Relaxed structures: Ti3Pt2Ga

In Ti3Pt2Ga, every Pt atom was replaced by Ag or Au. Each began in the structure of Ti3Pt2Ga, and the atoms and the lattice relaxed within its symmetry.

Ti3Pt2Ga (P4/mmm), relaxed in LDA (VASP):
{"group": "P4/mmm", "cell": {"a": 2.764, "c": 11.522}, "sites": [["Ga", "1d", 0.5, 0.5, 0.5], ["Pt", "2h", 0.5, 0.5, 0.1665], ["Ti", "1a", 0, 0, 0], ["Ti", "2g", 0, 0, 0.3326]]}

Ti3Pt2Ga (P4/mmm), relaxed in SG4 (VASP):
{"group": "P4/mmm", "cell": {"a": 2.785, "c": 11.616}, "sites": [["Ga", "1d", 0.5, 0.5, 0.5], ["Pt", "2h", 0.5, 0.5, 0.1659], ["Ti", "1a", 0, 0, 0], ["Ti", "2g", 0, 0, 0.3313]]}

Ti3Pt2Ga (P4/mmm), relaxed in optB88-vdW (CP2K):
{"group": "P4/mmm", "cell": {"a": 2.828, "c": 11.73}, "sites": [["Ga", "1d", 0.5, 0.5, 0.5], ["Pt", "2h", 0.5, 0.5, 0.1658], ["Ti", "1a", 0, 0, 0], ["Ti", "2g", 0, 0, 0.3312]]}

Ti3Ag2Ga (P4/mmm), relaxed in PBEsol (our DFT code):
{"group": "P4/mmm", "cell": {"a": 2.81, "c": 12.078}, "sites": [["Ag", "2h", 0.5, 0.5, 0.171], ["Ga", "1d", 0.5, 0.5, 0.5], ["Ti", "1a", 0, 0, 0], ["Ti", "2g", 0, 0, 0.3442]]}

Ti3Ag2Ga (P4/mmm), relaxed in LDA (VASP):
{"group": "P4/mmm", "cell": {"a": 2.775, "c": 11.978}, "sites": [["Ag", "2h", 0.5, 0.5, 0.171], ["Ga", "1d", 0.5, 0.5, 0.5], ["Ti", "1a", 0, 0, 0], ["Ti", "2g", 0, 0, 0.3441]]}

Ti3Ag2Ga (P4/mmm), relaxed in SG4 (VASP):
{"group": "P4/mmm", "cell": {"a": 2.812, "c": 12.09}, "sites": [["Ag", "2h", 0.5, 0.5, 0.1709], ["Ga", "1d", 0.5, 0.5, 0.5], ["Ti", "1a", 0, 0, 0], ["Ti", "2g", 0, 0, 0.3441]]}

Ti3Ag2Ga (P4/mmm), relaxed in r2SCAN+SOC (our DFT code):
{"group": "P4/mmm", "cell": {"a": 2.834, "c": 12.197}, "sites": [["Ag", "2h", 0.5, 0.5, 0.171], ["Ga", "1d", 0.5, 0.5, 0.5], ["Ti", "1a", 0, 0, 0], ["Ti", "2g", 0, 0, 0.3449]]}

Ti3Ag2Ga (P4/mmm), relaxed in HSE06 (our DFT code):
{"group": "P4/mmm", "cell": {"a": 2.842, "c": 12.222}, "sites": [["Ag", "2h", 0.5, 0.5, 0.1704], ["Ga", "1d", 0.5, 0.5, 0.5], ["Ti", "1a", 0, 0, 0], ["Ti", "2g", 0, 0, 0.3452]]}

Ti3Ag2Ga (P4/mmm), relaxed in optB88-vdW (CP2K):
{"group": "P4/mmm", "cell": {"a": 2.852, "c": 12.297}, "sites": [["Ag", "2h", 0.5, 0.5, 0.1717], ["Ga", "1d", 0.5, 0.5, 0.5], ["Ti", "1a", 0, 0, 0], ["Ti", "2g", 0, 0, 0.3451]]}

Ti3Au2Ga (P4/mmm), relaxed in PBEsol (our DFT code):
{"group": "P4/mmm", "cell": {"a": 2.847, "c": 11.761}, "sites": [["Au", "2h", 0.5, 0.5, 0.1689], ["Ga", "1d", 0.5, 0.5, 0.5], ["Ti", "1a", 0, 0, 0], ["Ti", "2g", 0, 0, 0.3407]]}

Ti3Au2Ga (P4/mmm), relaxed in LDA (VASP):
{"group": "P4/mmm", "cell": {"a": 2.819, "c": 11.675}, "sites": [["Au", "2h", 0.5, 0.5, 0.1693], ["Ga", "1d", 0.5, 0.5, 0.5], ["Ti", "1a", 0, 0, 0], ["Ti", "2g", 0, 0, 0.3413]]}

Ti3Au2Ga (P4/mmm), relaxed in SG4 (VASP):
{"group": "P4/mmm", "cell": {"a": 2.845, "c": 11.767}, "sites": [["Au", "2h", 0.5, 0.5, 0.1688], ["Ga", "1d", 0.5, 0.5, 0.5], ["Ti", "1a", 0, 0, 0], ["Ti", "2g", 0, 0, 0.3403]]}

Ti3Au2Ga (P4/mmm), relaxed in r2SCAN+SOC (our DFT code):
{"group": "P4/mmm", "cell": {"a": 2.866, "c": 11.823}, "sites": [["Au", "2h", 0.5, 0.5, 0.1684], ["Ga", "1d", 0.5, 0.5, 0.5], ["Ti", "1a", 0, 0, 0], ["Ti", "2g", 0, 0, 0.3401]]}

Ti3Au2Ga (P4/mmm), relaxed in HSE06 (our DFT code):
{"group": "P4/mmm", "cell": {"a": 2.872, "c": 11.843}, "sites": [["Au", "2h", 0.5, 0.5, 0.1677], ["Ga", "1d", 0.5, 0.5, 0.5], ["Ti", "1a", 0, 0, 0], ["Ti", "2g", 0, 0, 0.3395]]}

Ti3Au2Ga (P4/mmm), relaxed in optB88-vdW (CP2K):
{"group": "P4/mmm", "cell": {"a": 2.889, "c": 11.876}, "sites": [["Au", "2h", 0.5, 0.5, 0.1686], ["Ga", "1d", 0.5, 0.5, 0.5], ["Ti", "1a", 0, 0, 0], ["Ti", "2g", 0, 0, 0.34]]}

Ti3Au2Ga (P4/mmm), held on the lattice of Ti3Pt2Ga, relaxed in r2SCAN (our DFT code):
{"group": "P4/mmm", "cell": {"a": 2.808, "c": 11.665}, "sites": [["Au", "2h", 0.5, 0.5, 0.1694], ["Ga", "1d", 0.5, 0.5, 0.5], ["Ti", "1a", 0, 0, 0], ["Ti", "2g", 0, 0, 0.3418]]}

Ti3Au2Ga (P4/mmm), held on the lattice of Ti3Pt2Ga, relaxed in PBEsol (our DFT code):
{"group": "P4/mmm", "cell": {"a": 2.787, "c": 11.606}, "sites": [["Au", "2h", 0.5, 0.5, 0.1697], ["Ga", "1d", 0.5, 0.5, 0.5], ["Ti", "1a", 0, 0, 0], ["Ti", "2g", 0, 0, 0.3419]]}

Ti3Au2Ga (P4/mmm), held on the lattice of Ti3Pt2Ga, relaxed in LDA (VASP):
{"group": "P4/mmm", "cell": {"a": 2.764, "c": 11.523}, "sites": [["Au", "2h", 0.5, 0.5, 0.17], ["Ga", "1d", 0.5, 0.5, 0.5], ["Ti", "1a", 0, 0, 0], ["Ti", "2g", 0, 0, 0.3425]]}

Ti3Au2Ga (P4/mmm), held on the lattice of Ti3Pt2Ga, relaxed in SG4 (VASP):
{"group": "P4/mmm", "cell": {"a": 2.785, "c": 11.617}, "sites": [["Au", "2h", 0.5, 0.5, 0.1695], ["Ga", "1d", 0.5, 0.5, 0.5], ["Ti", "1a", 0, 0, 0], ["Ti", "2g", 0, 0, 0.3415]]}

Ti3Au2Ga (P4/mmm), held on the lattice of Ti3Pt2Ga, relaxed in r2SCAN+SOC (our DFT code):
{"group": "P4/mmm", "cell": {"a": 2.805, "c": 11.673}, "sites": [["Au", "2h", 0.5, 0.5, 0.1692], ["Ga", "1d", 0.5, 0.5, 0.5], ["Ti", "1a", 0, 0, 0], ["Ti", "2g", 0, 0, 0.3412]]}

Ti3Au2Ga (P4/mmm), held on the lattice of Ti3Pt2Ga, relaxed in HSE06 (our DFT code):
{"group": "P4/mmm", "cell": {"a": 2.797, "c": 11.692}, "sites": [["Au", "2h", 0.5, 0.5, 0.1689], ["Ga", "1d", 0.5, 0.5, 0.5], ["Ti", "1a", 0, 0, 0], ["Ti", "2g", 0, 0, 0.341]]}

Ti3Au2Ga (P4/mmm), held on the lattice of Ti3Pt2Ga, relaxed in optB88-vdW (CP2K):
{"group": "P4/mmm", "cell": {"a": 2.828, "c": 11.73}, "sites": [["Au", "2h", 0.5, 0.5, 0.1693], ["Ga", "1d", 0.5, 0.5, 0.5], ["Ti", "1a", 0, 0, 0], ["Ti", "2g", 0, 0, 0.3411]]}
